Relaxed structures: Fe3PtPd4Ni4

The amount of Ag in Fe3PtPd4Ni4 was varied, by putting it in place of one Pd atom (next to 4 Fe, 2 Ni, 4 Pd and 2 Pt) in cells of 24 and 12 atoms. In each cell the atoms and the lattice relaxed.

Ag substituting for Pd (next to 4 Fe, 2 Ni, 4 Pd and 2 Pt) in Fe3PtPd4Ni4 (Pm), 12.5% Ag, spin-polarized, relaxed in PBE (VASP):
24
Lattice="-5.4098 3.6654 -0.0049 -5.4098 -3.6654 -0.0049 2.7123 0 8.0622" pbc="T T T"
Ni -4.039 -1.816 1.218
Ni -4.039 1.816 1.218
Pd -6.843 -1.831 1.29
Pd -6.843 1.831 1.29
Fe -8.088 0 2.638
Pd -5.361 0 2.595
Fe -2.759 0 2.615
Ag 0.057 0 2.606
Pd -4.005 -1.82 4.044
Pd -4.005 1.82 4.044
Pt -1.355 -1.842 4.135
Pt -1.355 1.842 4.135
Ni -8.057 0 5.455
Fe -5.481 0 5.478
Ni -2.612 0 5.471
Fe -0.068 0 5.505
Pd -4.058 -1.824 6.725
Pd -4.058 1.824 6.725
Ni -1.351 -1.833 6.763
Ni -1.351 1.833 6.763
Fe -7.986 0 7.952
Ni -5.535 0 8.042
Fe -2.571 0 8.011
Ni -0.1 0 8.036

Ag substituting for Pd (next to 4 Fe, 2 Ni, 4 Pd and 2 Pt) in Fe3PtPd4Ni4 (Pm), 25% Ag, spin-polarized, relaxed in PBE (VASP):
12
Lattice="0 -3.6259 0 -5.4506 0 0.0093 2.7391 0 -8.1491" pbc="T T T"
Ni -1.315 -1.813 -6.924
Pd 1.289 -1.813 -6.853
Ag -2.668 0 -5.507
Fe -0.005 0 -5.487
Pt -4.107 -1.813 -3.953
Pd -1.31 -1.813 -4.028
Fe -2.806 0 -2.572
Ni 0.078 0 -2.604
Ni -4.087 -1.813 -1.307
Pd -1.366 -1.813 -1.338
Fe -5.312 0 -0.085
Ni -2.85 0 -0.022
